Relaxed structures: Ge2SnSiO8

Biaxial strain was applied to Ge2SnSiO8 in the (010) plane. Positive strain is tensile. Indices refer to the conventional cell of the ordered crystal (Immm). The atoms and the rest of the lattice relaxed, so that the only stress is the imposed one.

Ge2SnSiO8 (Immm), -0.8% biaxial strain in the (010) plane, relaxed in PBEsol (VASP):
{"group": "Immm", "cell": {"a": 5.803, "b": 6.277, "c": 6.336}, "sites": [["Ge", "4e", 0.2477, 0, 0], ["O", "4i", 0, 0, 0.1867], ["O", "4j", 0, 0.5, 0.306], ["O", "8n", 0.2215, 0.3063, 0], ["Si", "2d", 0, 0.5, 0], ["Sn", "2c", 0, 0, 0.5]]}

Ge2SnSiO8 (Immm), -1.6% biaxial strain in the (010) plane, relaxed in PBEsol (VASP):
{"group": "Immm", "cell": {"a": 5.756, "b": 6.285, "c": 6.297}, "sites": [["Ge", "4e", 0.2481, 0, 0], ["O", "4g", 0, 0.1866, 0], ["O", "4h", 0, 0.305, 0.5], ["O", "8m", 0.2217, 0, 0.3058], ["Si", "2c", 0, 0, 0.5], ["Sn", "2d", 0, 0.5, 0]]}

Ge2SnSiO8 (Immm), -2.4% biaxial strain in the (010) plane, relaxed in PBEsol (VASP):
{"group": "Immm", "cell": {"a": 5.709, "b": 6.234, "c": 6.318}, "sites": [["Ge", "4e", 0.2485, 0, 0], ["O", "4g", 0, 0.1865, 0], ["O", "4h", 0, 0.3041, 0.5], ["O", "8m", 0.222, 0, 0.3053], ["Si", "2c", 0, 0, 0.5], ["Sn", "2d", 0, 0.5, 0]]}

Ge2SnSiO8 (Immm), -2.4% biaxial strain in the (010) plane, other dimensions held, relaxed in PBEsol (VASP):
{"group": "Immm", "cell": {"a": 5.709, "b": 6.234, "c": 6.257}, "sites": [["Ge", "4e", 0.2484, 0, 0], ["O", "4g", 0, 0.187, 0], ["O", "4h", 0, 0.3039, 0.5], ["O", "8m", 0.2218, 0, 0.3049], ["Si", "2c", 0, 0, 0.5], ["Sn", "2d", 0, 0.5, 0]]}
